Relaxed structures: H2Al2SO3

One point defect at a time was put into a sheet of H2Al2SO3: S vacancy; Al vacancy (4-fold site); O vacancy (site 3 of 3). The perfect cell has 32 atoms. Its lattice was held, and the atoms relaxed.

A neutral S vacancy in a sheet of H2Al2SO3, 32-atom cell, relaxed in PBEsol:
31
Lattice="-3.6314 6.1331 0 -3.6314 -6.1331 0 0 0 18.5114" pbc="T T F"
H -5.239 -2.915 6.291
H -5.239 2.915 6.291
H -1.435 0 6.517
S -2.907 -3.269 6.707
S -2.782 0 6.699
S -2.907 3.269 6.707
H -6.387 0 7.48
Al -2.746 -1.558 8.462
Al -6.373 -1.424 8.507
Al -6.373 1.424 8.507
Al -2.746 1.558 8.462
O -4.56 -1.51 8.86
O -0.932 -1.52 8.87
O -4.56 1.51 8.86
O -0.932 1.52 8.87
O -2.739 -3.077 9.759
O -2.739 0 9.784
O -2.739 3.077 9.759
O -6.37 0 9.904
Al -4.559 -3.066 10.152
Al -4.533 0 10.2
Al -0.952 0 10.198
Al -4.559 3.066 10.152
O -4.513 -1.55 11.375
O -0.966 -1.547 11.378
O -0.966 1.547 11.378
O -4.513 1.55 11.375
H -3.714 -1.57 11.932
H -3.714 1.57 11.932
H -3.869 -4.583 12.022
H -3.869 4.583 12.022

A neutral Al vacancy (4-fold site) in a sheet of H2Al2SO3, 32-atom cell, spin-polarized, relaxed in PBEsol:
31
Lattice="-3.6314 6.1331 0 -3.6314 -6.1331 0 0 0 18.5114" pbc="T T F"
H -5.354 -2.983 6.263
H -1.723 -0.084 6.263
H -5.179 0.354 6.349
H -5.179 2.712 6.349
S -2.983 -0.247 6.746
S -2.983 3.314 6.746
S -2.839 -3.578 6.835
S -6.47 0.511 6.835
Al -2.803 1.533 8.649
O -4.592 -1.545 8.774
Al -2.773 -1.481 8.774
O -0.961 -1.522 8.774
Al -2.773 4.547 8.774
O -1.04 1.533 8.866
O -4.536 1.533 8.991
O -2.771 -2.879 9.911
O -6.402 -0.188 9.911
O -2.766 -0.004 9.886
O -2.766 3.07 9.886
Al -4.531 -3.149 10.154
Al -4.653 0.082 10.215
Al -0.899 0.083 10.154
Al -4.653 2.985 10.215
O -4.57 -1.52 11.342
O -0.938 -1.546 11.342
O -4.471 -4.6 11.39
O -4.73 1.533 11.469
H -3.723 -1.534 11.825
H -3.723 4.601 11.825
H -3.638 -4.6 11.897
H -4.159 1.533 12.254

A neutral O vacancy (site 3 of 3) in a sheet of H2Al2SO3, 32-atom cell, relaxed in PBEsol:
31
Lattice="-3.6314 6.1331 0 -3.6314 -6.1331 0 0 0 18.5114" pbc="T T F"
H -5.209 -3.065 6.388
H -5.212 0.008 6.395
H -1.577 -0.002 6.388
H -5.212 3.059 6.395
S -2.888 -3.069 6.786
S -6.52 0.002 6.786
S -2.883 0.002 6.785
S -2.883 3.065 6.785
Al -2.741 -4.6 8.544
Al -2.737 -1.533 8.533
Al -2.728 1.533 8.54
Al -2.737 4.599 8.533
O -4.557 -1.534 8.923
O -0.926 -1.532 8.923
O -4.552 1.533 8.925
O -0.924 1.533 8.942
O -2.733 -3.065 9.839
O -6.364 -0.002 9.839
O -2.737 0 9.839
O -2.737 3.067 9.839
Al -4.552 -3.065 10.24
Al -4.552 -0.002 10.206
Al -0.921 -0.001 10.24
Al -4.552 3.068 10.206
H -4.559 1.533 11.328
O -4.553 -1.519 11.429
O -0.922 -1.547 11.429
O -0.933 1.533 11.402
H -3.802 -1.492 12.047
H -3.802 4.559 12.047
H -4.13 -4.6 12.268
